Relaxed structures: CsAlTe3

One point defect at a time was put into CsAlTe3: Te-on-Al antisite; Te interstitial; Ar interstitial. The perfect cell has 40 atoms. Its lattice was held, and the atoms relaxed.

CsAlTe3 (P21/c), relaxed in PBEsol:
{"group": "P2_1/c", "cell": {"a": 7.982, "b": 13.607, "c": 7.181, "beta": 102.44}, "sites": [["Al", "4e", 0.3296, 0.7258, 0.3501], ["Cs", "4e", 0.2358, 0.0777, 0.2058], ["Te", "4e", 0.0456, 0.6795, 0.8622], ["Te", "4e", 0.2324, 0.5648, 0.1547], ["Te", "4e", 0.4821, 0.1656, 0.8265]]}

A neutral Te-on-Al antisite in CsAlTe3 (P21/c), 40-atom cell, spin-polarized, relaxed in PBEsol:
40
Lattice="-6.3638 0 -7.0762 9.5987 0 -6.9168 0 -13.6072 0" pbc="T T T"
Te 2.791 -9.193 -13.458
Te 1.158 -12.758 -11.753
Cs 0.729 -6.145 -11.792
Te 4.542 -3.196 -11.682
Te 1.842 -2.619 -10.264
Al -0.494 -9.998 -9.532
Te 6.066 -5.004 -9.524
Te 1.789 -11.289 -9.443
Te -1.366 -4.29 -9.224
Te 3.972 -1.15 -9.208
Cs 3.863 -7.996 -8.819
Te 5.784 -11.327 -8.326
Te -0.034 -7.705 -8.284
Te -2.359 -11.29 -8.212
Al -3.333 -2.917 -8.207
Te 7.721 -7.283 -8.145
Al 4.583 -3.47 -7.958
Cs -0.033 -0.66 -7.947
Te 2.147 -4.424 -7.744
Te 1.148 -9.374 -6.419
Te -5.277 -5.581 -6.192
Al 6.943 -10.61 -6.071
Al -1.185 -10.51 -6.001
Te 5.763 -2.609 -5.809
Te -2.51 -2.338 -5.787
Cs 3.553 -12.819 -5.671
Te 3.187 -6.066 -5.562
Cs -4.579 -12.437 -5.285
Cs -0.748 -5.742 -5.075
Te -2.949 -8.944 -4.893
Te 5.007 -9.357 -4.82
Te -0.396 -12.507 -4.525
Al 3.869 -3.828 -4.468
Te 1.611 -2.433 -4.389
Al -2.139 -9.613 -2.507
Te 2.511 -0.672 -2.412
Te 0.132 -10.882 -2.232
Cs 2.46 -7.78 -2.067
Cs -1.471 -1.071 -1.669
Te 0.803 -4.259 -1.569

A neutral Te interstitial in CsAlTe3 (P21/c), 40-atom cell, relaxed in PBEsol:
41
Lattice="-6.3638 0 -7.0762 9.5987 0 -6.9168 0 -13.6072 0" pbc="T T T"
Te 2.741 -9.342 -13.268
Cs 0.791 -5.757 -11.819
Te 1.261 -12.602 -11.554
Te 3.23 -2.586 -11.533
Al 5.459 -3.977 -11.401
Al -0.516 -9.766 -9.386
Te -2.207 -4.837 -9.406
Te 3.932 -0.918 -9.362
Al 7.424 -9.899 -9.274
Te 1.726 -11.125 -9.207
Cs 3.952 -8.086 -9.05
Te 6.414 -4.515 -9.04
Cs -0.393 -0.69 -8.865
Cs 8.016 -0.985 -8.375
Te -2.367 -11.189 -8.214
Te 2.559 -4.629 -8.211
Te 5.684 -11.437 -8.071
Te -0.149 -7.501 -8.065
Te 7.833 -7.631 -7.963
Al -3.721 -3.156 -8.044
Al 4.61 -2.964 -7.932
Te 0.119 -3.69 -7.021
Te 1.071 -9.241 -6.268
Al -1.225 -10.508 -5.979
Al 6.804 -10.571 -5.881
Te 3.349 -6.024 -5.935
Te -4.647 -6.204 -5.786
Te -2.427 -2.495 -5.822
Cs -4.57 -12.775 -5.633
Te 5.403 -2.285 -5.562
Cs 3.161 -12.705 -5.391
Te -3.063 -9.142 -4.698
Te 4.993 -9.127 -4.684
Te -0.64 -12.635 -4.584
Al 3.444 -3.761 -4.594
Te 1.181 -2.458 -4.581
Cs -0.569 -6.097 -4.441
Te 0.098 -11.178 -2.305
Te 2.2 -0.929 -2.127
Cs 2.209 -8.025 -1.976
Te 0.386 -4.447 -0.425

A neutral Ar interstitial in CsAlTe3 (P21/c), 40-atom cell, relaxed in PBEsol:
41
Lattice="-6.3638 0 -7.0762 9.5987 0 -6.9168 0 -13.6072 0" pbc="T T T"
Te 2.345 -9.263 -12.62
Cs 0.663 -5.864 -11.769
Te 0.703 -12.866 -11.702
Al 5.368 -3.559 -11.45
Te 3.012 -2.399 -11.306
Te 1.792 -11.274 -9.679
Al -0.563 -10.113 -9.544
Te -2.227 -4.779 -9.353
Te 6.621 -4.33 -9.3
Te 4.118 -0.806 -9.296
Cs 4.143 -7.81 -9.225
Cs -0.046 -1.39 -8.735
Te 2.463 -4.406 -8.377
Te 5.71 -11.233 -8.269
Te -0.011 -7.857 -8.319
Cs -3.877 -8.365 -8.24
Te -2.053 -11.68 -8.059
Al -3.84 -3.104 -8.114
Al 4.693 -3.067 -8.069
Cs 8.055 -0.842 -8.145
Te 8.055 -7.705 -7.771
Te 1.363 -9.379 -6.465
Te 3.11 -5.964 -6.147
Al -0.942 -10.568 -5.963
Te -2.739 -1.991 -6.014
Cs 3.126 -12.838 -5.774
Al 6.482 -10.608 -5.849
Te -4.783 -5.811 -5.761
Cs -0.911 -5.303 -5.824
Te 5.464 -2.443 -5.649
Cs -4.744 -12.277 -5.342
Te -2.554 -8.894 -4.723
Al 3.486 -3.858 -4.652
Te 1.28 -2.464 -4.679
Te 4.549 -9.351 -4.62
Te -0.616 -12.674 -4.461
Ar 0.788 -6.87 -3.513
Te 2.204 -0.994 -2.535
Te 0.299 -11.206 -2.312
Al -1.91 -9.816 -2.346
Te 0.219 -4.3 -0.558
